Relaxed structures: Zr3NbCu2

One point defect at a time was put into Zr3NbCu2: Cu vacancy; Nb vacancy. The perfect cell has 24 atoms. Its lattice was held, and the atoms relaxed.

Zr3NbCu2 (P4/mmm), relaxed in r2SCAN:
{"group": "P4/mmm", "cell": {"a": 3.272, "c": 10.308}, "sites": [["Cu", "2h", 0.5, 0.5, 0.1641], ["Nb", "1d", 0.5, 0.5, 0.5], ["Zr", "1a", 0, 0, 0], ["Zr", "2g", 0, 0, 0.3234]]}

Zr3NbCu2 (P4/mmm), relaxed in PBEsol:
{"group": "P4/mmm", "cell": {"a": 3.255, "c": 10.083}, "sites": [["Cu", "2h", 0.5, 0.5, 0.1659], ["Nb", "1d", 0.5, 0.5, 0.5], ["Zr", "1a", 0, 0, 0], ["Zr", "2g", 0, 0, 0.3261]]}

Zr3NbCu2 (P4/mmm), relaxed in r2SCAN+SOC:
{"group": "P4/mmm", "cell": {"a": 3.272, "c": 10.308}, "sites": [["Cu", "2h", 0.5, 0.5, 0.164], ["Nb", "1d", 0.5, 0.5, 0.5], ["Zr", "1a", 0, 0, 0], ["Zr", "2g", 0, 0, 0.323]]}

A neutral Cu vacancy in Zr3NbCu2 (P4/mmm), 24-atom cell, relaxed in r2SCAN:
{"group": "I4mm", "cell": {"a": 6.543, "c": 20.617}, "sites": [["Cu", "2a", 0, 0, 0.1693], ["Cu", "2a", 0, 0, 0.6694], ["Cu", "2a", 0, 0, 0.8333], ["Cu", "4b", 0, 0.5, 0.1696], ["Cu", "4b", 0, 0.5, 0.3312], ["Nb", "2a", 0, 0, 0.503], ["Nb", "2a", 0, 0, 0.9979], ["Nb", "4b", 0, 0.5, 0.4977], ["Zr", "8c", 0.2435, 0.2435, 0.4093], ["Zr", "8c", 0.2483, 0.2483, 0.2511], ["Zr", "8c", 0.2495, 0.2495, 0.089]]}

A neutral Cu vacancy in Zr3NbCu2 (P4/mmm), 24-atom cell, relaxed in PBEsol:
{"group": "I4mm", "cell": {"a": 6.511, "c": 20.165}, "sites": [["Cu", "2a", 0, 0, 0.1675], ["Cu", "2a", 0, 0, 0.6694], ["Cu", "2a", 0, 0, 0.8342], ["Cu", "4b", 0, 0.5, 0.1685], ["Cu", "4b", 0, 0.5, 0.3323], ["Nb", "2a", 0, 0, 0.5035], ["Nb", "2a", 0, 0, 0.9985], ["Nb", "4b", 0, 0.5, 0.4974], ["Zr", "8c", 0.2437, 0.2437, 0.4113], ["Zr", "8c", 0.2479, 0.2479, 0.251], ["Zr", "8c", 0.2498, 0.2498, 0.087]]}

A neutral Cu vacancy in Zr3NbCu2 (P4/mmm), 24-atom cell, relaxed in r2SCAN+SOC:
{"group": "I4mm", "cell": {"a": 6.544, "c": 20.617}, "sites": [["Cu", "2a", 0, 0, 0.1694], ["Cu", "2a", 0, 0, 0.6693], ["Cu", "2a", 0, 0, 0.8333], ["Cu", "4b", 0, 0.5, 0.1696], ["Cu", "4b", 0, 0.5, 0.3311], ["Nb", "2a", 0, 0, 0.5029], ["Nb", "2a", 0, 0, 0.9979], ["Nb", "4b", 0, 0.5, 0.4977], ["Zr", "8c", 0.2435, 0.2435, 0.4092], ["Zr", "8c", 0.2483, 0.2483, 0.251], ["Zr", "8c", 0.2495, 0.2495, 0.089]]}

A neutral Nb vacancy in Zr3NbCu2 (P4/mmm), 24-atom cell, relaxed in r2SCAN (doubtful: the result may have an error that comes from the set-up or the analysis):
{"group": "I4/mmm", "cell": {"a": 6.543, "c": 20.617}, "sites": [["Cu", "4e", 0, 0, 0.164], ["Cu", "4e", 0, 0, 0.3285], ["Cu", "8g", 0, 0.5, 0.167], ["Nb", "2a", 0, 0, 0], ["Nb", "4c", 0, 0.5, 0], ["Zr", "8f", 0.25, 0.25, 0.25], ["Zr", "16m", 0.2449, 0.2449, 0.4137]]}

A neutral Nb vacancy in Zr3NbCu2 (P4/mmm), 24-atom cell, relaxed in PBEsol (doubtful: the result may have an error that comes from the set-up or the analysis):
{"group": "I4/mmm", "cell": {"a": 6.511, "c": 20.165}, "sites": [["Cu", "4e", 0, 0, 0.1633], ["Cu", "4e", 0, 0, 0.3291], ["Cu", "8g", 0, 0.5, 0.1666], ["Nb", "2a", 0, 0, 0], ["Nb", "4c", 0, 0.5, 0], ["Zr", "8f", 0.25, 0.25, 0.25], ["Zr", "16m", 0.244, 0.244, 0.4143]]}

A neutral Nb vacancy in Zr3NbCu2 (P4/mmm), 24-atom cell, relaxed in r2SCAN+SOC (doubtful: the result may have an error that comes from the set-up or the analysis):
{"group": "I4/mmm", "cell": {"a": 6.544, "c": 20.617}, "sites": [["Cu", "4e", 0, 0, 0.164], ["Cu", "4e", 0, 0, 0.3286], ["Cu", "8g", 0, 0.5, 0.1669], ["Nb", "2a", 0, 0, 0], ["Nb", "4c", 0, 0.5, 0], ["Zr", "8f", 0.25, 0.25, 0.25], ["Zr", "16m", 0.2449, 0.2449, 0.4136]]}
